Relaxed structures: Ta2NbN3

Films of Ta2NbN3 with (10-10) faces were cut to different thicknesses. Each has the bulk's composition, and bare surfaces. The in-plane lattice was held at the bulk's, and all atoms relaxed.

The (10-10) surface of Ta2NbN3 (P-62c), 4.5 Å film, relaxed in PBEsol:
12
Lattice="5.1836 0 0 0 5.7926 0 0 0 16.5172" pbc="T T F"
N 3.691 2.929 6.566
N 3.691 5.76 6.566
Ta 4.97 1.448 6.895
Nb 5.116 4.344 6.885
N 0.615 0 8.259
Ta 2.652 0 8.259
N 0.615 2.896 8.259
Ta 2.652 2.896 8.259
Nb 5.116 1.448 9.632
Ta 4.97 4.344 9.622
N 3.691 0.032 9.951
N 3.691 2.864 9.951

The (10-10) surface of Ta2NbN3 (P-62c), 9.0 Å film, relaxed in PBEsol:
24
Lattice="5.1836 0 0 0 5.7926 0 0 0 21.0064" pbc="T T F"
N 3.765 2.914 6.495
N 3.765 5.775 6.495
Ta 4.982 1.448 6.945
Nb 5.075 4.344 6.899
Ta 2.603 2.917 8.162
Ta 2.603 5.772 8.162
N 0.588 0.002 8.322
N 0.588 2.895 8.322
Nb 5.182 1.448 9.794
Ta 5.175 4.344 9.792
N 3.572 0.002 9.957
N 3.572 2.894 9.957
N 0.981 2.898 11.049
N 0.981 5.791 11.049
Ta 2.583 1.448 11.214
Nb 2.59 4.344 11.213
N 3.18 2.898 12.684
N 3.18 5.791 12.684
Ta 0.011 0.021 12.844
Ta 0.011 2.875 12.844
Nb 2.483 1.448 14.107
Ta 2.39 4.344 14.061
N 1.173 0.017 14.511
N 1.173 2.879 14.511

The (10-10) surface of Ta2NbN3 (P-62c), 13.5 Å film, relaxed in PBEsol:
36
Lattice="5.1836 0 0 0 5.7926 0 0 0 25.4956" pbc="T T F"
N 3.714 2.934 6.521
N 3.714 5.755 6.521
Ta 4.93 1.448 6.938
Nb 5.09 4.344 6.876
Ta 2.602 2.924 8.195
Ta 2.602 5.765 8.195
N 0.581 0.01 8.293
N 0.581 2.886 8.293
Nb 0.021 1.448 9.775
Ta 0.011 4.344 9.772
N 3.594 2.898 9.988
N 3.594 5.791 9.988
N 1.03 2.899 11.002
N 1.03 5.79 11.002
Ta 2.603 1.448 11.245
Nb 2.603 4.344 11.244
Ta 0.007 0 12.748
N 3.163 0 12.748
Ta 0.007 2.896 12.748
N 3.163 2.896 12.748
Nb 2.603 1.448 14.251
Ta 2.603 4.344 14.251
N 1.03 0.002 14.493
N 1.03 2.894 14.493
N 3.594 0.001 15.507
N 3.594 2.895 15.507
Ta 0.011 1.448 15.723
Nb 0.021 4.344 15.721
N 0.581 2.906 17.202
N 0.581 5.783 17.202
Ta 2.602 0.028 17.3
Ta 2.602 2.869 17.3
Nb 5.09 1.448 18.62
Ta 4.93 4.344 18.558
N 3.714 0.038 18.975
N 3.714 2.859 18.975
